Computed properties of InGa5Al2P6Sb2 (Pm)

InGa5Al2P6Sb2 was derived from In3AlP3Sb (R3m; itself made from InP by substitution) by replacing 83.3% of the In by Ga in an ordered pattern.

Structure relaxed by PBEsol in the program VASP. Relaxed separately: the machine-learned potential MACE-MPA-0+D3(BJ).

Computing times, on virtual CPUs of a shared Intel Xeon server
Method | k-points | One run
PBEsol (VASP) | 6×3×2 | 4.1 min on 2 CPUs
MACE-MPA-0+D3(BJ) | n/a | under 1 s on 1 CPU
One run is the wall time to compute the 16-atom cell from scratch, at fixed geometry with those k-points, plus any analysis of its bands, orbitals and charges, which differs between methods.

The formation energy's elemental references include orthorhombic P.

Monoclinic, Pm (No. 6), with a = 6.906 Å, b = 4.001 Å, c = 13.383 Å, β = 100.0°
Al 1b (0.498, 1/2, 0.9943), 1a (0.998, 0, 0.9938)
P 1b (0.558, 1/2, 0.1735), 1a (0.059, 0, 0.1749), 1a (0.567, 0, 0.6992), 1b (0.071, 1/2, 0.7122), 1b (0.812, 1/2, 0.9390), 1a (0.316, 0, 0.9407)
Ga 1b (0.244, 1/2, 0.2284), 1a (0.741, 0, 0.2255), 1a (0.506, 0, 0.5199), 1b (0.749, 1/2, 0.7586), 1a (0.256, 0, 0.7610)
In 1b (0.008, 1/2, 0.5238)
Sb 1b (0.322, 1/2, 0.4302), 1a (0.796, 0, 0.4251)

At 0 K, MACE-MPA-0+D3(BJ) finds no imaginary vibration in a supercell of 64 atoms. Its PBEsol energy of mixing from In3AlP3Sb and Ga3AlP3Sb in the R3m structure is +24 meV/atom.

Property | PBEsol | MACE-MPA-0+D3(BJ)
Formation energy (eV/atom) | −0.267 | −0.281
Volume per atom (Å³) | 22.76 | 22.61
Bulk modulus (GPa) | n/a | 72

It has no band gap in PBEsol. SCAN in the program VASP has no result, as its relaxation didn't settle in 14 steps. The tight-binding model GFN1-xTB has no result, as it failed a test of convergence.